Relaxed structures: Fe3Ga

Films of Fe3Ga with (0001) faces were cut to different thicknesses. Each has the bulk's composition, and bare surfaces. The in-plane lattice was held at the bulk's, and all atoms relaxed.

The (0001) surface of Fe3Ga (P63/mmc), 4.1 Å film, spin-polarized, relaxed in PBEsol (VASP):
8
Lattice="5.0942 0 0 -2.5471 4.4117 0 0 0 15.0571" pbc="T T F"
Ga 0 2.941 6.206
Fe 1.285 0.742 6.612
Fe 3.809 0.742 6.612
Fe 2.547 2.928 6.612
Fe 0 1.484 8.445
Fe -1.262 3.67 8.445
Fe 1.262 3.67 8.445
Ga 2.547 1.471 8.851

The (0001) surface of Fe3Ga (P63/mmc), 6.2 Å film, spin-polarized, relaxed in PBEsol (VASP):
12
Lattice="5.0942 0 0 -2.5471 4.4117 0 0 0 17.1142" pbc="T T F"
Ga 0 2.941 6.294
Fe 1.238 0.715 6.558
Fe 3.856 0.715 6.558
Fe 2.547 2.982 6.558
Fe 0 1.426 8.557
Ga 2.547 1.471 8.557
Fe -1.313 3.699 8.557
Fe 1.313 3.699 8.557
Fe 1.238 0.715 10.556
Fe 3.856 0.715 10.556
Fe 2.547 2.982 10.556
Ga 0 2.941 10.82

The (0001) surface of Fe3Ga (P63/mmc), 8.2 Å film, spin-polarized, relaxed in PBEsol (VASP):
16
Lattice="5.0942 0 0 -2.5471 4.4117 0 0 0 19.1712" pbc="T T F"
Ga 0 2.941 6.277
Fe 1.264 0.73 6.546
Fe 3.83 0.73 6.546
Fe 2.547 2.952 6.546
Fe 0 1.407 8.528
Fe -1.328 3.708 8.528
Fe 1.328 3.708 8.528
Ga 2.547 1.471 8.609
Fe 1.219 0.704 10.643
Fe 3.876 0.704 10.643
Ga 0 2.941 10.562
Fe 2.547 3.004 10.643
Fe 0 1.46 12.626
Fe -1.283 3.682 12.626
Fe 1.283 3.682 12.626
Ga 2.547 1.471 12.894
